Relaxed structures from a DFT study of interstitial Pt in SnO2 (P42/mnm)

They can include metastable forms and reference structures, such as a clean host or a free molecule. Learned potentials proposed many of the starting structures, and made any amorphous part.

A periodic cell (O48PtSn24, charge +4), relaxed in DD-RSH-CAM:
73
Lattice="9.5187 0 0 0 9.5187 0 0 0 9.6027" pbc="T T T"
Pt 2.389 0.005 0
Sn 9.156 0.077 0
O 6.356 1.467 0
O 1.325 1.634 0
O 3.317 3.32 0
O 8.1 3.275 0
Sn 4.816 4.752 0
Sn 9.484 4.773 0
O 1.466 6.205 0
O 6.201 6.25 0
O 3.456 7.893 0.001
O 7.945 8.059 0
Sn 5.148 9.447 0
O 3.669 0.791 1.343
O 1.115 8.733 1.343
Sn 7.15 2.457 1.638
Sn 2.385 2.576 1.645
O 0.925 3.926 1.614
O 5.707 3.862 1.603
O 3.857 5.6 1.614
O 8.594 5.663 1.603
Sn 2.397 6.949 1.646
Sn 7.152 7.068 1.638
O 8.567 0.93 1.668
O 5.734 8.594 1.669
Sn 0.026 0.061 3.233
O 1.491 1.486 3.156
O 6.13 1.472 3.161
O 3.374 3.273 3.226
O 8.058 3.28 3.234
Sn 4.811 4.77 3.231
Sn 9.489 4.755 3.231
O 6.243 6.245 3.234
O 1.407 6.252 3.227
O 3.291 8.039 3.156
O 8.171 8.053 3.161
Sn 4.755 9.465 3.232
O 3.803 0.855 4.801
O 8.578 0.927 4.801
Sn 7.087 2.345 4.801
Sn 2.392 2.377 4.801
O 0.942 3.839 4.802
O 5.703 3.843 4.801
O 3.841 5.686 4.801
O 8.597 5.683 4.801
Sn 2.39 7.148 4.802
Sn 7.214 7.18 4.801
O 5.723 8.598 4.801
O 0.98 8.669 4.801
Sn 0.026 0.061 6.37
O 1.491 1.486 6.446
O 6.13 1.472 6.442
O 3.375 3.272 6.377
O 8.058 3.279 6.369
Sn 4.811 4.77 6.372
Sn 9.49 4.754 6.372
O 6.243 6.245 6.369
O 1.407 6.252 6.377
O 3.291 8.039 6.447
O 8.171 8.053 6.442
Sn 4.756 9.464 6.371
O 8.567 0.93 7.934
O 5.734 8.595 7.934
Sn 7.15 2.456 7.965
Sn 2.385 2.575 7.958
O 0.925 3.925 7.989
O 5.707 3.862 8
O 3.857 5.6 7.989
O 8.594 5.663 8
Sn 2.397 6.949 7.958
Sn 7.152 7.068 7.965
O 3.667 0.791 8.261
O 1.114 8.734 8.261

A periodic cell (O48PtSn24, charge +3, net moment 1 μB), relaxed in DD-RSH-CAM:
73
Lattice="9.5187 0 0 0 9.5187 0 0 0 9.6027" pbc="T T T"
Pt 2.391 0.003 0
O 6.348 1.481 0.003
O 3.323 3.316 0
O 8.099 3.288 0.002
Sn 4.807 4.754 0
Sn 9.494 4.771 0.001
O 1.459 6.209 0
O 3.455 7.872 0.007
Sn 5.108 9.482 0.037
O 1.091 8.707 1.371
O 3.855 0.908 1.527
O 8.579 0.913 1.635
Sn 7.163 2.447 1.638
O 0.946 3.916 1.613
O 5.711 3.856 1.606
O 3.855 5.595 1.618
O 8.596 5.663 1.602
Sn 2.406 6.965 1.64
Sn 7.149 7.073 1.632
Sn 2.418 2.546 1.651
O 5.745 8.586 1.671
Sn 0.03 0.044 3.212
O 1.491 1.482 3.158
O 6.189 1.473 3.188
O 3.357 3.294 3.248
O 8.079 3.283 3.229
Sn 4.812 4.759 3.233
Sn 9.504 4.756 3.224
O 1.419 6.246 3.22
O 6.239 6.236 3.227
O 3.301 8.041 3.158
O 8.159 8.047 3.162
Sn 4.75 9.513 3.224
O 3.804 0.875 4.822
O 8.601 0.917 4.802
Sn 7.115 2.345 4.808
Sn 2.378 2.373 4.811
O 0.934 3.838 4.803
O 5.711 3.842 4.809
O 3.848 5.686 4.799
O 8.589 5.683 4.794
Sn 2.404 7.152 4.793
Sn 7.186 7.18 4.795
O 0.979 8.649 4.78
O 5.7 8.608 4.801
Sn 0.032 0.012 6.378
O 1.481 1.484 6.445
O 6.142 1.478 6.441
O 3.363 3.279 6.383
O 8.062 3.289 6.375
Sn 4.796 4.769 6.379
Sn 9.489 4.766 6.369
O 1.425 6.231 6.355
O 6.222 6.242 6.374
O 3.291 8.043 6.445
O 8.112 8.052 6.415
Sn 4.752 9.48 6.392
O 8.556 0.939 7.931
Sn 7.152 2.452 7.971
Sn 2.376 2.561 7.963
O 0.927 3.931 7.985
O 5.705 3.862 8.001
O 3.836 5.609 7.99
O 8.589 5.669 7.997
Sn 2.365 6.979 7.952
Sn 7.138 7.079 7.965
O 5.722 8.612 7.968
O 0.927 8.617 8.076
O 3.691 0.818 8.233
Sn 9.193 0.043 9.565
O 1.327 1.653 9.596
O 6.202 6.237 9.601
O 7.953 8.043 9.6

A periodic cell (O48PtSn24, charge +2), relaxed in DD-RSH-CAM:
73
Lattice="9.5187 0 0 0 9.5187 0 0 0 9.6027" pbc="T T T"
O 6.376 1.46 0
O 1.351 1.655 0.014
O 3.332 3.321 0.007
Sn 4.81 4.754 0.004
O 6.229 6.212 0.004
O 7.953 8.053 0.001
Pt 2.404 9.517 0
Sn 9.272 9.51 0.098
O 3.69 0.831 1.383
Sn 7.169 2.441 1.625
Sn 2.37 2.534 1.634
O 5.7 3.842 1.6
O 0.925 3.915 1.624
O 3.834 5.63 1.611
O 8.61 5.683 1.608
Sn 2.331 7.023 1.647
Sn 7.143 7.095 1.638
O 5.703 8.621 1.582
O 8.588 0.953 1.681
O 0.735 8.444 1.672
O 1.493 1.457 3.165
O 6.179 1.464 3.159
O 3.346 3.29 3.21
O 8.069 3.306 3.219
Sn 4.789 4.766 3.213
Sn 9.503 4.775 3.235
O 6.231 6.216 3.216
O 3.28 8.059 3.156
O 8.034 8.075 3.226
Sn 4.756 9.486 3.173
O 1.478 6.187 3.266
Sn 0.023 9.497 3.254
O 3.841 0.898 4.75
O 8.648 0.928 4.823
Sn 2.383 2.359 4.787
Sn 7.157 2.356 4.787
O 0.927 3.814 4.798
O 5.715 3.826 4.785
O 3.883 5.7 4.804
O 8.613 5.688 4.818
Sn 2.426 7.155 4.816
Sn 7.172 7.158 4.816
O 5.68 8.586 4.78
O 0.969 8.616 4.853
O 3.332 3.328 6.336
Sn 0.054 0.028 6.429
Sn 4.786 0.016 6.351
O 6.295 1.439 6.376
O 1.53 1.456 6.446
O 8.097 3.297 6.387
Sn 0.02 4.748 6.39
Sn 4.824 4.739 6.368
O 1.464 6.224 6.393
O 6.259 6.209 6.384
O 3.317 8.056 6.438
O 8.149 8.05 6.443
O 4.074 1.072 7.931
O 5.74 8.561 7.922
O 8.625 0.893 8.021
Sn 7.185 2.418 7.965
Sn 2.478 2.491 7.955
O 5.718 3.83 7.995
O 0.975 3.884 7.992
O 3.885 5.599 7.979
O 8.627 5.671 8.002
Sn 2.439 6.98 7.969
Sn 7.159 7.073 7.978
O 1.121 8.684 8.219
Sn 5.056 0.005 9.504
O 8.099 3.302 9.598
Sn -0.001 4.76 9.599
O 1.476 6.193 9.596
O 3.458 7.86 9.589

A periodic cell (O48PtSn24, charge +3, atomic moments summing to 0.9 μB), relaxed in r2SCAN:
73
Lattice="9.5187 0 0 0 9.5187 0 0 0 9.6027" pbc="T T T"
Pt 2.39 0.004 0.001
Sn 9.186 0.062 0.038
O 1.29 1.665 0.008
O 3.348 3.301 0.004
Sn 4.805 4.762 0.001
O 6.173 6.262 0.002
O 7.961 8.043 0.001
O 3.702 0.833 1.393
O 0.914 8.594 1.53
Sn 7.153 2.454 1.632
Sn 2.391 2.565 1.645
O 0.951 3.946 1.62
O 5.723 3.877 1.6
O 3.812 5.596 1.613
O 8.572 5.657 1.603
Sn 2.348 6.976 1.649
Sn 7.137 7.079 1.638
O 5.738 8.611 1.645
O 8.542 0.937 1.689
O 1.48 1.477 3.147
O 3.289 8.047 3.146
Sn 0.037 0.008 3.23
O 6.122 1.49 3.159
O 3.393 3.264 3.231
O 8.084 3.276 3.231
Sn 4.801 4.77 3.224
Sn 9.484 4.765 3.233
O 6.201 6.256 3.233
O 8.131 8.043 3.186
Sn 4.739 9.492 3.202
O 1.398 6.242 3.256
O 3.778 0.865 4.781
O 8.591 0.904 4.809
Sn 7.116 2.337 4.794
Sn 2.373 2.368 4.793
O 0.951 3.84 4.799
O 5.737 3.85 4.793
O 3.833 5.684 4.804
O 8.564 5.675 4.809
Sn 2.409 7.155 4.808
Sn 7.184 7.186 4.809
O 5.711 8.622 4.794
O 1.006 8.66 4.821
O 3.382 3.282 6.347
Sn 0.043 0.031 6.399
O 6.169 1.483 6.418
O 8.1 3.268 6.37
Sn 4.816 4.758 6.37
Sn 9.5 4.754 6.377
O 6.217 6.248 6.372
O 1.39 6.261 6.372
O 8.179 8.034 6.444
Sn 4.747 9.518 6.375
O 1.492 1.477 6.457
O 3.305 8.048 6.454
O 5.759 8.589 7.915
O 8.563 0.913 7.957
Sn 7.164 2.447 7.965
Sn 2.43 2.548 7.953
O 0.969 3.93 7.989
O 5.727 3.868 8.001
O 3.832 5.582 7.982
O 8.577 5.647 8.002
Sn 2.393 6.963 7.956
Sn 7.148 7.071 7.971
O 3.867 0.931 8.073
O 1.08 8.693 8.208
O 6.344 1.478 9.601
O 8.128 3.264 9.601
Sn 9.495 4.766 9.601
O 1.434 6.225 9.597
O 3.49 7.861 9.596
Sn 5.113 9.464 9.564
